Relaxed structures: Ba3ZrTi2O9

In Ba3ZrTi2O9, every Zr atom was replaced by Sn or Hf. Each began in the structure of Ba3ZrTi2O9, and the atoms and the lattice relaxed within its symmetry.

Ba3ZrTi2O9 (Amm2), relaxed in TPSS (VASP):
{"group": "Amm2", "cell": {"a": 12.115, "b": 5.826, "c": 5.852}, "sites": [["Ba", "2a", 0, 0, 0.0076], ["Ba", "4c", 0.325, 0, 0.0023], ["O", "2a", 0, 0, 0.4842], ["O", "4c", 0.3236, 0, 0.487], ["O", "4e", 0.5, 0.25, 0.7444], ["O", "8f", 0.1629, 0.2426, 0.7353], ["Ti", "4c", 0.1625, 0, 0.5218], ["Zr", "2b", 0.5, 0, 0.4961]]}

Ba3SnTi2O9 (Amm2), relaxed in r2SCAN (VASP):
{"group": "Amm2", "cell": {"a": 12.045, "b": 5.773, "c": 5.799}, "sites": [["Ba", "2a", 0, 0, 0.0066], ["Ba", "4c", 0.3281, 0, 0.001], ["O", "2a", 0, 0, 0.4866], ["O", "4c", 0.3263, 0, 0.4891], ["O", "4e", 0.5, 0.2496, 0.7455], ["O", "8f", 0.1637, 0.2424, 0.7339], ["Sn", "2b", 0.5, 0, 0.4958], ["Ti", "4c", 0.1636, 0, 0.5219]]}

Ba3SnTi2O9 (Amm2), relaxed in PBEsol (VASP):
{"group": "Amm2", "cell": {"a": 11.984, "b": 5.74, "c": 5.764}, "sites": [["Ba", "2a", 0, 0, 0.0074], ["Ba", "4c", 0.3274, 0, 0.0012], ["O", "2a", 0, 0, 0.4862], ["O", "4c", 0.3255, 0, 0.4883], ["O", "4e", 0.5, 0.2494, 0.7449], ["O", "8f", 0.1633, 0.2434, 0.7349], ["Sn", "2b", 0.5, 0, 0.495], ["Ti", "4c", 0.1633, 0, 0.5215]]}

Ba3SnTi2O9 (Amm2), relaxed in TPSS (VASP):
{"group": "Amm2", "cell": {"a": 12.101, "b": 5.775, "c": 5.79}, "sites": [["Ba", "2a", 0, 0, 0.0048], ["Ba", "4c", 0.3272, 0, 0.9999], ["O", "2a", 0, 0, 0.4886], ["O", "4c", 0.3256, 0, 0.49], ["O", "4e", 0.5, 0.2495, 0.7447], ["O", "8f", 0.1634, 0.2447, 0.7369], ["Sn", "2b", 0.5, 0, 0.4946], ["Ti", "4c", 0.1634, 0, 0.5174]]}

Ba3HfTi2O9 (Amm2), relaxed in TPSS (VASP):
{"group": "Amm2", "cell": {"a": 12.098, "b": 5.799, "c": 5.818}, "sites": [["Ba", "2a", 0, 0, 0.0059], ["Ba", "4c", 0.3262, 0, 0.0011], ["Hf", "2b", 0.5, 0, 0.4959], ["O", "2a", 0, 0, 0.4859], ["O", "4c", 0.3254, 0, 0.4887], ["O", "4e", 0.5, 0.2497, 0.7449], ["O", "8f", 0.1635, 0.2437, 0.736], ["Ti", "4c", 0.1633, 0, 0.5193]]}
